Crystal record: La2GaAl (R3m)

This crystal was derived from Ba2GaAl (R3m) by replacing Ba by La.

The geometry is from rVV10 (our DFT code, 420 eV cutoff) under symmetry constraints. Single-point runs followed with the hybrid HISS (our DFT code). Values from the hybrid HSE06+D3(BJ) (our DFT code) and r2SCAN+D3(BJ) (our DFT code) follow a separate relaxation.

Computing times, on virtual CPUs of a shared AMD EPYC server
Method | k-points | One run
rVV10 (our DFT code) | 9×9×9 | 46 s on 1 CPU
r2SCAN-L (VASP) | 9×9×9 | not given
r2SCAN+D3(BJ) (our DFT code) | 9×9×9 | 34 s on 1 CPU
HISS (our DFT code) | 7×7×7 | 69 s on 4 CPUs
HSE06+D3(BJ) (our DFT code) | 7×7×7 | 63 s on 2 CPUs
One run is the wall time to compute the 4-atom cell from scratch, at fixed geometry with those k-points, plus any analysis of its bands, orbitals and charges, which differs between methods.

The cell's proportions changed by 64% as it relaxed. HSE06+D3(BJ) (our DFT code): In tests on layered crystals, this functional made a layer's own lattice about 1% too small, and put the layers about 3% too close. HSE06+D3(BJ) tends to make a metal's bands too wide and its moments too large, so a GGA is often nearer to measurement. HISS tends to make a metal's bands too wide and its moments too large, so a GGA is often nearer to measurement. HISS is a doubly range-separated hybrid on PBE, with exact exchange only at middle range. The density of states is a broadened average over interpolated bands, and can be 20% or more from the value at the Fermi level itself. The geometry comes from the rVV10 functional, which tends to make lattice constants too large, by up to about 3%.

The crystal is trigonal (R3m). Its primitive cell in fractional coordinates:
a, b, c = 4.685, 4.685, 6.399 Å; α, β, γ = 111.47°, 90°, 120°
Al 0.7648 0.5295 0.2943
Ga 0.4105 0.821 0.2314
La 0.9861 0.9721 0.9582
La 0.1917 0.3834 0.575

At 0 K, rVV10 finds no imaginary vibration at the zone centre.

Property | rVV10 | HSE06+D3(BJ) | r2SCAN+D3(BJ) | HISS
Formation energy (eV/atom) | −0.307 | −0.449 | −0.416 | n/a
Volume per atom (Å³) | 27.56 | 24.32 | 25.64 | n/a
Bulk modulus (GPa) | n/a | 42 | 33 | n/a
Density of states at E_F (states/eV per atom) | 0.70 | 0.54 | 0.66 | 0.49
Shear modulus (GPa) | n/a | n/a | 17 | n/a
Debye temperature from elasticity (K) | n/a | n/a | 186 | n/a
Highest phonon at Γ (cm⁻¹) | 253 | 315 | 287 | n/a

It has no band gap in rVV10, and the states at the Fermi level are mainly La d. It has none in HISS or HSE06+D3(BJ) either.